Relaxed structures: Na4LiF5

In Na4LiF5, every Na atom was replaced by K, Rb, Ag or In. Each began in the structure of Na4LiF5, and the atoms and the lattice relaxed within its symmetry.

Na4LiF5 (R-3m), relaxed in PBEsol (VASP):
{"group": "R-3m", "cell": {"a": 3.185, "c": 39.267}, "sites": [["F", "3a", 0, 0, 0], ["F", "6c", 0, 0, 0.1947], ["F", "6c", 0, 0, 0.4027], ["Li", "3b", 0, 0, 0.5], ["Na", "6c", 0, 0, 0.104], ["Na", "6c", 0, 0, 0.2987]]}

In4LiF5 (R-3m), held on the lattice of Na4LiF5, relaxed in PBEsol (VASP):
{"group": "R-3m", "cell": {"a": 3.185, "c": 39.267}, "sites": [["F", "3a", 0, 0, 0], ["F", "6c", 0, 0, 0.1828], ["F", "6c", 0, 0, 0.4074], ["In", "6c", 0, 0, 0.1121], ["In", "6c", 0, 0, 0.296], ["Li", "3b", 0, 0, 0.5]]}
